Relaxed structures: Mg2Ge2PAs3

In Mg2Ge2PAs3, one As atom in 12 (site 1 of 2) was replaced by Se or Te. All runs used one cell of 32 atoms, in which the atoms and the lattice relaxed.

Mg2Ge2PAs3 (C2), relaxed in SG4 (VASP):
{"group": "C2", "cell": {"a": 12.265, "b": 5.953, "c": 5.898, "beta": 118.2}, "sites": [["As", "2a", 0, 0.7126, 0], ["As", "4c", 0.2499, 0.2399, 0.2724], ["Ge", "4c", 0.1237, 0.4865, 0.3793], ["Mg", "4c", 0.1197, 0.9997, 0.8618], ["P", "2b", 0, 0.2743, 0.5]]}

Mg2Ge2PAs3 (C2), relaxed in r2SCAN+D3(BJ)-ATM (our DFT code):
{"group": "C2", "cell": {"a": 12.345, "b": 5.915, "c": 5.874, "beta": 117.94}, "sites": [["As", "2a", 0, 0.7142, 0], ["As", "4c", 0.2498, 0.24, 0.2726], ["Ge", "4c", 0.1235, 0.487, 0.3786], ["Mg", "4c", 0.1208, 0.9989, 0.8636], ["P", "2b", 0, 0.273, 0.5]]}

Se substituting for As (site 1 of 2) in Mg2Ge2PAs3 (C2), 1 in 12, relaxed in r2SCAN (our DFT code):
32
Lattice="2.7096 5.8796 -5.2594 -2.7096 5.8796 5.2594 12.4301 0 0.1114" pbc="T T T"
Mg 13.22 5.885 -4.463
As 5.12 7.265 -3.779
As 11.249 4.387 -3.646
Ge 9.434 5.848 -2.928
P 13.774 7.479 -2.563
P 7.55 4.51 -2.51
Ge 11.902 2.853 -1.868
Ge 5.696 5.799 -1.917
Ge 11.933 8.754 -1.849
As 3.849 4.299 -1.417
As 10.085 7.361 -1.129
Mg 1.844 5.839 -0.805
Mg 8.026 2.89 -0.608
Mg 8.052 8.911 -0.592
As 0 4.179 0
As 0 10.127 0
Se 6.215 1.091 0.056
As 6.215 7.149 0.056
Mg 4.404 2.89 0.719
Mg 4.378 8.911 0.704
Mg 10.586 5.839 0.917
As 2.345 7.361 1.241
As 8.581 4.299 1.528
Ge 0.528 2.853 1.979
Ge 6.734 5.799 2.028
Ge 0.497 8.754 1.96
P 4.88 4.51 2.622
P -1.344 7.479 2.674
Ge 2.996 5.848 3.039
As 1.181 4.387 3.757
As 7.31 7.265 3.891
Mg -0.79 5.885 4.575

Se substituting for As (site 1 of 2) in Mg2Ge2PAs3 (C2), 1 in 12, relaxed in PBEsol (our DFT code):
32
Lattice="2.7094 5.8933 -5.2592 -2.7094 5.8933 5.2592 12.3675 0 0.0795" pbc="T T T"
Mg 13.168 5.902 -4.485
As 5.11 7.282 -3.791
As 11.2 4.4 -3.67
Ge 9.39 5.861 -2.945
P 13.715 7.501 -2.594
P 7.517 4.52 -2.521
Ge 11.841 2.861 -1.895
Ge 5.668 5.812 -1.929
Ge 11.878 8.773 -1.877
As 3.83 4.304 -1.42
As 10.029 7.382 -1.148
Mg 1.832 5.853 -0.817
Mg 7.97 2.892 -0.629
Mg 8.001 8.943 -0.616
Se 6.184 1.069 0.04
As 0 4.191 0
As 6.184 7.163 0.04
As 0 10.15 0
Mg 4.397 2.892 0.708
Mg 4.366 8.943 0.696
Mg 10.535 5.853 0.896
As 2.339 7.382 1.228
As 8.537 4.304 1.499
Ge 0.526 2.861 1.974
Ge 6.7 5.812 2.008
Ge 0.49 8.773 1.957
P 4.851 4.52 2.601
P -1.347 7.501 2.674
Ge 2.977 5.861 3.024
As 1.167 4.4 3.749
As 7.257 7.282 3.871
Mg -0.801 5.902 4.565

Se substituting for As (site 1 of 2) in Mg2Ge2PAs3 (C2), 1 in 12, relaxed in SG4 (VASP):
32
Lattice="2.7052 5.8873 -5.258 -2.7052 5.8873 5.258 12.2918 0 0.0505" pbc="T T T"
Mg 13.095 5.9 -4.51
As 5.092 7.272 -3.792
As 11.13 4.408 -3.68
Ge 9.328 5.865 -2.938
P 13.639 7.497 -2.625
P 7.474 4.516 -2.524
Ge 11.77 2.858 -1.922
Ge 5.633 5.801 -1.935
Ge 11.812 8.762 -1.9
As 3.809 4.288 -1.421
As 9.969 7.385 -1.149
Mg 1.817 5.842 -0.83
Mg 7.904 2.873 -0.648
Mg 7.942 8.954 -0.632
Se 6.146 1.034 0.025
As 0 4.18 0
As 6.146 7.155 0.025
As 0 10.142 0
Mg 4.387 2.873 0.699
Mg 4.35 8.954 0.683
Mg 10.475 5.842 0.881
As 2.323 7.385 1.2
As 8.483 4.288 1.471
Ge 0.521 2.858 1.972
Ge 6.658 5.801 1.985
Ge 0.479 8.762 1.951
P 4.818 4.516 2.574
P -1.347 7.497 2.676
Ge 2.964 5.865 2.989
As 1.162 4.408 3.73
As 7.2 7.272 3.842
Mg -0.803 5.9 4.56

Se substituting for As (site 1 of 2) in Mg2Ge2PAs3 (C2), 1 in 12, relaxed in r2SCAN+D3(BJ)-ATM (our DFT code):
32
Lattice="2.6992 5.8547 -5.2411 -2.6992 5.8547 5.2411 12.3694 0 0.1043" pbc="T T T"
Mg 13.156 5.861 -4.455
As 5.099 7.233 -3.767
As 11.194 4.373 -3.637
Ge 9.387 5.827 -2.913
P 13.709 7.446 -2.562
P 7.514 4.488 -2.501
Ge 11.843 2.842 -1.867
Ge 5.668 5.774 -1.91
Ge 11.876 8.718 -1.847
As 3.83 4.276 -1.408
As 10.034 7.335 -1.121
Mg 1.836 5.812 -0.806
Mg 7.981 2.869 -0.61
Mg 8.009 8.88 -0.593
As 0 4.164 0
As 0 10.089 0
Se 6.185 1.075 0.052
As 6.185 7.122 0.052
Mg 4.388 2.869 0.714
Mg 4.36 8.88 0.697
Mg 10.534 5.812 0.911
As 2.335 7.335 1.225
As 8.539 4.276 1.513
Ge 0.526 2.842 1.972
Ge 6.702 5.774 2.014
Ge 0.493 8.718 1.951
P 4.855 4.488 2.605
P -1.339 7.446 2.666
Ge 2.982 5.827 3.017
As 1.175 4.373 3.741
As 7.271 7.233 3.872
Mg -0.787 5.861 4.559

Se substituting for As (site 1 of 2) in Mg2Ge2PAs3 (C2), 1 in 12, relaxed in HSE06 (VASP):
32
Lattice="2.7047 5.8733 -5.2544 -2.7047 5.8733 5.2544 12.413 0 0.1139" pbc="T T T"
Mg 13.2 5.881 -4.46
As 5.115 7.259 -3.77
As 11.233 4.382 -3.64
Ge 9.42 5.84 -2.925
P 13.754 7.474 -2.561
P 7.54 4.508 -2.505
Ge 11.885 2.85 -1.865
Ge 5.689 5.793 -1.913
Ge 11.918 8.746 -1.847
As 3.843 4.296 -1.413
As 10.071 7.353 -1.13
Mg 1.838 5.837 -0.805
Mg 8.01 2.886 -0.606
Mg 8.04 8.903 -0.592
As 0 4.171 0
As 0 10.113 0
Se 6.207 1.073 0.057
As 6.207 7.14 0.057
Mg 4.403 2.886 0.719
Mg 4.373 8.903 0.706
Mg 10.575 5.837 0.919
As 2.342 7.353 1.244
As 8.57 4.296 1.527
Ge 0.528 2.85 1.979
Ge 6.724 5.793 2.027
Ge 0.495 8.746 1.961
P 4.873 4.508 2.619
P -1.341 7.474 2.675
Ge 2.993 5.84 3.039
As 1.18 4.382 3.754
As 7.298 7.259 3.884
Mg -0.787 5.881 4.574

Te substituting for As (site 1 of 2) in Mg2Ge2PAs3 (C2), 1 in 12, relaxed in r2SCAN (our DFT code):
32
Lattice="2.7122 5.9016 -5.2948 -2.7122 5.9016 5.2948 12.4587 0 0.1198" pbc="T T T"
Mg 13.229 5.887 -4.496
As 5.103 7.283 -3.8
As 11.286 4.364 -3.638
Ge 9.487 5.829 -2.856
P 13.758 7.498 -2.597
P 7.56 4.523 -2.517
Ge 11.963 2.832 -1.871
Ge 5.711 5.833 -1.923
Ge 11.946 8.786 -1.84
As 3.835 4.351 -1.468
As 10.112 7.389 -1.077
Mg 1.808 5.866 -0.845
Mg 8.185 3.009 -0.605
Mg 8.064 8.948 -0.588
As 0 4.166 0
As 0 10.16 0
Te 6.229 1.105 0.06
As 6.229 7.178 0.06
Mg 4.273 3.009 0.725
Mg 4.395 8.948 0.707
Mg 10.651 5.866 0.964
As 2.347 7.389 1.197
As 8.623 4.351 1.587
Ge 0.495 2.832 1.991
Ge 6.747 5.833 2.043
Ge 0.512 8.786 1.96
P 4.899 4.523 2.637
P -1.299 7.498 2.717
Ge 2.972 5.829 2.976
As 1.173 4.364 3.757
As 7.356 7.283 3.92
Mg -0.77 5.887 4.615

Te substituting for As (site 1 of 2) in Mg2Ge2PAs3 (C2), 1 in 12, relaxed in PBEsol (our DFT code):
32
Lattice="2.714 5.9243 -5.2923 -2.714 5.9243 5.2923 12.3941 0 0.0825" pbc="T T T"
Mg 13.183 5.913 -4.52
As 5.093 7.312 -3.815
As 11.242 4.381 -3.677
Ge 9.444 5.835 -2.885
P 13.699 7.53 -2.631
P 7.522 4.541 -2.539
Ge 11.902 2.844 -1.904
Ge 5.682 5.857 -1.94
Ge 11.889 8.816 -1.878
As 3.813 4.372 -1.474
As 10.05 7.415 -1.12
Mg 1.794 5.893 -0.847
Mg 8.145 3.03 -0.628
Mg 8.01 8.986 -0.618
Te 6.197 1.107 0.041
As 0 4.182 0
As 6.197 7.2 0.041
As 0 10.189 0
Mg 4.249 3.03 0.711
Mg 4.384 8.986 0.701
Mg 10.6 5.893 0.929
As 2.344 7.415 1.202
As 8.581 4.372 1.557
Ge 0.492 2.844 1.986
Ge 6.712 5.857 2.022
Ge 0.505 8.816 1.961
P 4.872 4.541 2.622
P -1.305 7.53 2.713
Ge 2.95 5.835 2.967
As 1.152 4.381 3.759
As 7.301 7.312 3.897
Mg -0.789 5.913 4.603

Te substituting for As (site 1 of 2) in Mg2Ge2PAs3 (C2), 1 in 12, relaxed in SG4 (VASP):
32
Lattice="2.7059 5.9128 -5.2937 -2.7059 5.9128 5.2937 12.3152 0 0.061" pbc="T T T"
Mg 13.094 5.9 -4.543
As 5.072 7.293 -3.816
As 11.16 4.381 -3.672
Ge 9.379 5.838 -2.861
P 13.608 7.517 -2.661
P 7.475 4.533 -2.532
Ge 11.831 2.831 -1.925
Ge 5.646 5.845 -1.941
Ge 11.815 8.799 -1.892
As 3.787 4.356 -1.48
As 9.983 7.416 -1.101
Mg 1.768 5.875 -0.865
Mg 8.078 3.009 -0.633
Mg 7.944 9.001 -0.628
Te 6.158 1.056 0.03
As 0 4.159 0
As 6.158 7.19 0.03
As 0 10.173 0
Mg 4.237 3.009 0.694
Mg 4.371 9.001 0.689
Mg 10.547 5.875 0.926
As 2.332 7.416 1.162
As 8.528 4.356 1.541
Ge 0.484 2.831 1.986
Ge 6.669 5.845 2.002
Ge 0.501 8.799 1.953
P 4.84 4.533 2.593
P -1.293 7.517 2.722
Ge 2.936 5.838 2.922
As 1.155 4.381 3.733
As 7.243 7.293 3.877
Mg -0.779 5.9 4.604

Te substituting for As (site 1 of 2) in Mg2Ge2PAs3 (C2), 1 in 12, relaxed in r2SCAN+D3(BJ)-ATM (our DFT code):
32
Lattice="2.7006 5.8762 -5.2766 -2.7006 5.8762 5.2766 12.3964 0 0.1147" pbc="T T T"
Mg 13.161 5.862 -4.486
As 5.081 7.249 -3.788
As 11.227 4.349 -3.626
Ge 9.438 5.808 -2.835
P 13.688 7.464 -2.596
P 7.521 4.501 -2.506
Ge 11.903 2.82 -1.869
Ge 5.681 5.808 -1.915
Ge 11.885 8.75 -1.837
As 3.815 4.329 -1.459
As 10.058 7.362 -1.063
Mg 1.795 5.838 -0.847
Mg 8.138 2.989 -0.603
Mg 8.018 8.92 -0.587
As 0 4.147 0
As 0 10.121 0
Te 6.198 1.085 0.057
As 6.198 7.152 0.057
Mg 4.258 2.989 0.718
Mg 4.378 8.92 0.702
Mg 10.601 5.838 0.962
As 2.338 7.362 1.177
As 8.582 4.329 1.574
Ge 0.493 2.82 1.984
Ge 6.715 5.808 2.03
Ge 0.511 8.75 1.951
P 4.875 4.501 2.62
P -1.291 7.464 2.71
Ge 2.958 5.808 2.95
As 1.17 4.349 3.741
As 7.316 7.249 3.902
Mg -0.764 5.862 4.601

Te substituting for As (site 1 of 2) in Mg2Ge2PAs3 (C2), 1 in 12, relaxed in HSE06 (VASP):
32
Lattice="2.705 5.8895 -5.2913 -2.705 5.8895 5.2913 12.4403 0 0.1273" pbc="T T T"
Mg 13.201 5.877 -4.491
As 5.098 7.267 -3.788
As 11.261 4.358 -3.623
Ge 9.47 5.821 -2.84
P 13.735 7.484 -2.593
P 7.549 4.517 -2.506
Ge 11.943 2.825 -1.864
Ge 5.703 5.82 -1.915
Ge 11.929 8.77 -1.833
As 3.829 4.341 -1.463
As 10.096 7.377 -1.064
Mg 1.799 5.855 -0.847
Mg 8.164 2.997 -0.598
Mg 8.046 8.941 -0.582
As 0 4.151 0
As 0 10.138 0
Te 6.22 1.075 0.064
As 6.22 7.164 0.064
Mg 4.277 2.997 0.725
Mg 4.394 8.941 0.709
Mg 10.641 5.855 0.975
As 2.344 7.377 1.192
As 8.611 4.341 1.59
Ge 0.497 2.825 1.991
Ge 6.738 5.82 2.042
Ge 0.511 8.77 1.96
P 4.891 4.517 2.633
P -1.295 7.484 2.72
Ge 2.971 5.821 2.967
As 1.179 4.358 3.751
As 7.342 7.267 3.916
Mg -0.76 5.877 4.618
